Crystal record: Li4YLu3Pt4Ge4 (P-43m)

This crystal was derived from LiLuNiGe (F-43m) by replacing Ni by Pt, then replacing 25% of the Lu by Y in an ordered pattern.

Structure relaxed by HSE06 in the program VASP. Relaxed separately: r2SCAN (VASP) and the machine-learned potential PET-OMAD-S.

Computing times, on virtual CPUs of a shared Intel Xeon server
Method | k-points | One run
HSE06 (VASP) | 3×3×3 | 39 min on 16 CPUs
r2SCAN (VASP) | 4×4×4 | 2.6 min on 6 CPUs
mBJ (VASP) | 4×4×4 | 31 min on 2 CPUs
MGGAC (VASP) | 4×4×4 | 5.7 min on 2 CPUs
ωB97X (VASP) | 2×2×2 | 6.2 min on 16 CPUs
PET-OMAD-S | n/a | under 1 s on 1 CPU
One run is the wall time to compute the 16-atom cell from scratch, at fixed geometry with those k-points, plus any analysis of its bands, orbitals and charges, which differs between methods. Semilocal runs correct the energies, forces and stresses of HSE06 (VASP) for a coarse k-mesh, and a single run's time leaves them out.

Spin-orbit coupling is left out of the properties listed below, though the crystal holds Pt. The HSE06 k-mesh is coarse, which can put its gap about 0.05 eV off.

Property | HSE06 | r2SCAN | PET-OMAD-S
Band gap (eV) | 0.90 | 0.55 | n/a
Formation energy (eV/atom) | −0.962 | −0.914 | −0.840
Volume per atom (Å³) | 16.67 | 16.65 | 16.48
Bulk modulus (GPa) | n/a | n/a | 110

In HSE06 the gap is indirect; the conduction edge is mainly Ge s and Pt s. ωB97X typically makes a semiconductor's gap 4.2 eV too wide. The hybrid ωB97X in the program VASP disagrees on the band gap, giving 4.53 eV. Local-orbital vdW-DF2 in the program SIESTA disagrees on the band gap, giving 0.15 eV.

At 0 K, PET-OMAD-S finds no imaginary vibration at the zone centre.

The crystal is cubic (P-43m). Its primitive cell in extended XYZ format, in Å:
16
Lattice="0 0 6.4372 0 -6.4372 0 6.4372 0 0" pbc="T T T"
Li 0.013 -6.424 0.013
Li 3.205 -3.232 0.013
Li 3.205 -6.424 3.205
Li 0.013 -3.232 3.205
Pt 3.204 -3.234 3.204
Pt 0.015 -6.422 3.204
Pt 0.015 -3.234 0.015
Pt 3.204 -6.422 0.015
Ge 1.609 -4.828 1.609
Ge 4.828 -1.609 1.609
Ge 4.828 -4.828 4.828
Ge 1.609 -1.609 4.828
Y 4.828 -1.609 4.828
Lu 1.609 -4.828 4.828
Lu 1.609 -1.609 1.609
Lu 4.828 -4.828 1.609